Relaxed structures: In2GeSTe2

One point defect at a time was put into In2GeSTe2: Te-on-S antisite; In vacancy (next to 3 S and 3 Te); Te vacancy (next to 6 In). The perfect cell has 24 atoms. Its lattice was held, and the atoms relaxed.

In2GeSTe2 (P3m1), relaxed in PBEsol (our DFT code):
{"group": "P3m1", "cell": {"a": 4.146, "c": 10.306}, "sites": [["Ge", "1c", "2/3", "1/3", 0.9806], ["In", "1a", 0, 0, 0.6999], ["In", "1b", "1/3", "2/3", 0.3341], ["S", "1b", "1/3", "2/3", 0.8329], ["Te", "1a", 0, 0, 0.1342], ["Te", "1c", "2/3", "1/3", 0.5183]]}

In2GeSTe2 (P3m1), relaxed in r2SCAN+SOC (our DFT code):
{"group": "P3m1", "cell": {"a": 4.159, "c": 10.937}, "sites": [["Ge", "1a", 0, 0, 0.0107], ["In", "1b", "1/3", "2/3", 0.2999], ["In", "1c", "2/3", "1/3", 0.657], ["S", "1c", "2/3", "1/3", 0.1852], ["Te", "1a", 0, 0, 0.4734], ["Te", "1b", "1/3", "2/3", 0.8737]]}

In2GeSTe2 (P3m1), relaxed in LDA (CP2K):
{"group": "P3m1", "cell": {"a": 4.126, "c": 10.225}, "sites": [["Ge", "1b", "1/3", "2/3", 0.0188], ["In", "1a", 0, 0, 0.3001], ["In", "1c", "2/3", "1/3", 0.665], ["S", "1c", "2/3", "1/3", 0.1679], ["Te", "1a", 0, 0, 0.8645], ["Te", "1b", "1/3", "2/3", 0.4836]]}

A neutral Te-on-S antisite in In2GeSTe2 (P3m1), 24-atom cell, relaxed in r2SCAN (our DFT code):
{"group": "P3m1", "cell": {"a": 8.321, "c": 10.926}, "sites": [["Ge", "1c", "2/3", "1/3", 0.9905], ["Ge", "3d", 0.1667, 0.3334, 0.9985], ["In", "1a", 0, 0, 0.3455], ["In", "1b", "1/3", "2/3", 0.6997], ["In", "3d", 0.0086, 0.5043, 0.3401], ["In", "3d", 0.3521, 0.176, 0.6907], ["S", "3d", 0.5009, 0.0018, 0.8131], ["Te", "1a", 0, 0, 0.8282], ["Te", "1b", "1/3", "2/3", 0.1432], ["Te", "1c", "2/3", "1/3", 0.5136], ["Te", "3d", 0.168, 0.3361, 0.5179], ["Te", "3d", 0.3346, 0.1673, 0.1328]]}

A neutral Te-on-S antisite in In2GeSTe2 (P3m1), 24-atom cell, relaxed in PBEsol (our DFT code):
{"group": "P3m1", "cell": {"a": 8.291, "c": 10.306}, "sites": [["Ge", "1c", "2/3", "1/3", 0.9867], ["Ge", "3d", 0.1766, 0.3531, 0.9823], ["In", "1a", 0, 0, 0.3321], ["In", "1b", "1/3", "2/3", 0.6927], ["In", "3d", 0.3483, 0.1742, 0.6932], ["In", "3d", 0.5007, 0.0014, 0.3317], ["S", "3d", 0.0213, 0.5106, 0.8369], ["Te", "1a", 0, 0, 0.8464], ["Te", "1b", "1/3", "2/3", 0.155], ["Te", "1c", "2/3", "1/3", 0.509], ["Te", "3d", 0.1676, 0.3352, 0.5115], ["Te", "3d", 0.3376, 0.1688, 0.1371]]}

A neutral Te-on-S antisite in In2GeSTe2 (P3m1), 24-atom cell, relaxed in r2SCAN+SOC (our DFT code):
{"group": "P3m1", "cell": {"a": 8.318, "c": 10.937}, "sites": [["Ge", "1c", "2/3", "1/3", 0.9904], ["Ge", "3d", 0.1668, 0.3336, 0.9983], ["In", "1a", 0, 0, 0.346], ["In", "1b", "1/3", "2/3", 0.7004], ["In", "3d", 0.0085, 0.5042, 0.3401], ["In", "3d", 0.3522, 0.1761, 0.6909], ["S", "3d", 0.5009, 0.0017, 0.8129], ["Te", "1a", 0, 0, 0.8278], ["Te", "1b", "1/3", "2/3", 0.1429], ["Te", "1c", "2/3", "1/3", 0.5141], ["Te", "3d", 0.1682, 0.3365, 0.5183], ["Te", "3d", 0.3344, 0.1672, 0.1324]]}

A neutral Te-on-S antisite in In2GeSTe2 (P3m1), 24-atom cell, relaxed in LDA (CP2K):
{"group": "P3m1", "cell": {"a": 8.253, "c": 10.225}, "sites": [["Ge", "1c", "2/3", "1/3", 0.9869], ["Ge", "3d", 0.1771, 0.3542, 0.9824], ["In", "1a", 0, 0, 0.3312], ["In", "1b", "1/3", "2/3", 0.6915], ["In", "3d", 0.3481, 0.174, 0.6924], ["In", "3d", 0.5006, 0.0011, 0.332], ["S", "3d", 0.0214, 0.5107, 0.8376], ["Te", "1a", 0, 0, 0.8463], ["Te", "1b", "1/3", "2/3", 0.1562], ["Te", "1c", "2/3", "1/3", 0.5063], ["Te", "3d", 0.1671, 0.3342, 0.5096], ["Te", "3d", 0.3385, 0.1692, 0.1398]]}

A neutral In vacancy (next to 3 S and 3 Te) in In2GeSTe2 (P3m1), 24-atom cell, relaxed in r2SCAN (our DFT code):
{"group": "P3m1", "cell": {"a": 8.321, "c": 10.926}, "sites": [["Ge", "1b", "1/3", "2/3", 0.9343], ["Ge", "3d", 0.3441, 0.1721, 0.0086], ["In", "1c", "2/3", "1/3", 0.3491], ["In", "3d", 0.1652, 0.3303, 0.3426], ["In", "3d", 0.5008, 0.0017, 0.69], ["S", "1c", "2/3", "1/3", 0.8044], ["S", "3d", 0.1892, 0.3784, 0.8148], ["Te", "1a", 0, 0, 0.1375], ["Te", "1b", "1/3", "2/3", 0.5062], ["Te", "3d", 0.3346, 0.1673, 0.5126], ["Te", "3d", 0.507, 0.014, 0.1542]]}

A neutral In vacancy (next to 3 S and 3 Te) in In2GeSTe2 (P3m1), 24-atom cell, relaxed in PBEsol (our DFT code):
{"group": "P3m1", "cell": {"a": 8.291, "c": 10.306}, "sites": [["Ge", "1b", "1/3", "2/3", 0.9688], ["Ge", "3d", 0.3381, 0.169, 0.9819], ["In", "1c", "2/3", "1/3", 0.3529], ["In", "3d", 0.0036, 0.5018, 0.6948], ["In", "3d", 0.1657, 0.3313, 0.3306], ["S", "1c", "2/3", "1/3", 0.8238], ["S", "3d", 0.1865, 0.3731, 0.8381], ["Te", "1a", 0, 0, 0.1312], ["Te", "1b", "1/3", "2/3", 0.5082], ["Te", "3d", 0.3275, 0.1638, 0.5135], ["Te", "3d", 0.5084, 0.0168, 0.1463]]}

A neutral In vacancy (next to 3 S and 3 Te) in In2GeSTe2 (P3m1), 24-atom cell, relaxed in r2SCAN+SOC (our DFT code):
{"group": "P3m1", "cell": {"a": 8.318, "c": 10.937}, "sites": [["Ge", "1b", "1/3", "2/3", 0.9341], ["Ge", "3d", 0.3442, 0.1721, 0.0085], ["In", "1c", "2/3", "1/3", 0.3493], ["In", "3d", 0.1651, 0.3303, 0.3425], ["In", "3d", 0.5008, 0.0016, 0.6902], ["S", "1c", "2/3", "1/3", 0.8042], ["S", "3d", 0.1891, 0.3783, 0.8148], ["Te", "1a", 0, 0, 0.1371], ["Te", "1b", "1/3", "2/3", 0.5065], ["Te", "3d", 0.3344, 0.1672, 0.513], ["Te", "3d", 0.507, 0.014, 0.154]]}

A neutral In vacancy (next to 3 S and 3 Te) in In2GeSTe2 (P3m1), 24-atom cell, relaxed in LDA (CP2K):
{"group": "P3m1", "cell": {"a": 8.253, "c": 10.225}, "sites": [["Ge", "1b", "1/3", "2/3", 0.9688], ["Ge", "3d", 0.3371, 0.1685, 0.9817], ["In", "1c", "2/3", "1/3", 0.352], ["In", "3d", 0.003, 0.5015, 0.6949], ["In", "3d", 0.1659, 0.3318, 0.3316], ["S", "1c", "2/3", "1/3", 0.8229], ["S", "3d", 0.1871, 0.3742, 0.8383], ["Te", "1a", 0, 0, 0.1316], ["Te", "1b", "1/3", "2/3", 0.5078], ["Te", "3d", 0.3277, 0.1639, 0.5128], ["Te", "3d", 0.5078, 0.0155, 0.1464]]}

A neutral Te vacancy (next to 6 In) in In2GeSTe2 (P3m1), 24-atom cell, relaxed in r2SCAN (our DFT code):
23
Lattice="8.3208 0 0 -4.1604 7.206 0 0 0 10.9257" pbc="T T T"
Te -2.061 5.932 1.395
Te 2.045 5.932 1.395
Te -0.008 2.266 1.479
Te 4.152 2.332 1.487
In -0.008 4.658 3.632
In 1.751 0.881 3.77
In 6.553 0.881 3.77
Te 2.135 3.424 5.413
Te 6.17 3.424 5.413
In 4.152 5.952 5.391
Te -0.008 7.087 5.369
In 4.152 2.387 7.504
In -0.008 2.725 7.497
In -2.113 6.131 7.596
In 2.097 6.131 7.596
S 2.004 1.391 8.754
S 6.3 1.391 8.754
S -0.008 4.95 8.772
S 4.152 4.478 9.13
Ge 2.259 3.484 10.704
Ge 6.045 3.484 10.704
Ge -0.008 7.18 10.879
Ge 4.152 7.165 10.907

A neutral Te vacancy (next to 6 In) in In2GeSTe2 (P3m1), 24-atom cell, relaxed in PBEsol (our DFT code):
23
Lattice="8.2913 0 0 -4.1457 7.1805 0 0 0 10.3065" pbc="T T T"
Te -2.095 5.915 1.333
Te 2.078 5.915 1.333
Te -0.008 2.284 1.361
Te 4.137 2.288 1.525
In -0.008 4.699 3.331
In 1.871 1.016 3.467
In 6.404 1.016 3.467
In 4.137 6.152 4.96
Te 2.206 3.58 5.055
Te 6.068 3.58 5.055
Te -0.008 7.079 5.167
In -0.008 2.531 6.974
In 4.137 2.315 7.063
In -2.07 5.981 7.226
In 2.054 5.981 7.226
S -0.008 4.758 8.445
S 2.075 1.298 8.454
S 6.2 1.298 8.454
S 4.137 4.485 8.642
Ge 2.224 3.425 10.07
Ge 6.051 3.425 10.07
Ge 4.137 7.143 10.101
Ge -0.008 7.172 10.183

A neutral Te vacancy (next to 6 In) in In2GeSTe2 (P3m1), 24-atom cell, relaxed in r2SCAN+SOC (our DFT code):
23
Lattice="8.3181 0 0 -4.1591 7.2037 0 0 0 10.9375" pbc="T T T"
Te -2.06 5.934 1.392
Te 2.043 5.934 1.392
Te -0.008 2.264 1.482
Te 4.151 2.336 1.484
In -0.008 4.653 3.637
In 1.739 0.869 3.783
In 6.562 0.869 3.783
Te 2.135 3.417 5.417
Te 6.167 3.417 5.417
In 4.151 5.949 5.412
Te -0.008 7.081 5.369
In 4.151 2.392 7.52
In -0.008 2.721 7.504
In -2.11 6.133 7.602
In 2.094 6.133 7.602
S 2.006 1.387 8.76
S 6.296 1.387 8.76
S -0.008 4.952 8.774
S 4.151 4.483 9.141
Ge 2.258 3.489 10.718
Ge 6.043 3.489 10.718
Ge -0.008 7.184 10.886
Ge 4.151 7.165 10.915

A neutral Te vacancy (next to 6 In) in In2GeSTe2 (P3m1), 24-atom cell, relaxed in LDA (CP2K):
23
Lattice="8.2528 0 0 -4.1264 7.1471 0 0 0 10.2252" pbc="T T T"
Te -2.08 5.892 1.316
Te 2.064 5.892 1.316
Te -0.008 2.276 1.351
Te 4.118 2.277 1.518
In -0.008 4.683 3.295
In 1.84 0.984 3.462
In 6.397 0.984 3.462
In 4.118 6.089 4.923
Te 2.159 3.528 5.03
Te 6.078 3.528 5.03
Te -0.008 7.039 5.123
In 4.118 2.3 7.001
In -0.008 2.576 6.966
In -2.077 5.96 7.159
In 2.06 5.96 7.159
S 2.004 1.304 8.355
S 6.233 1.304 8.355
S -0.008 4.763 8.382
S 4.118 4.455 8.568
Ge 2.212 3.418 9.997
Ge 6.025 3.418 9.997
Ge 4.118 7.135 9.99
Ge -0.008 7.131 10.114
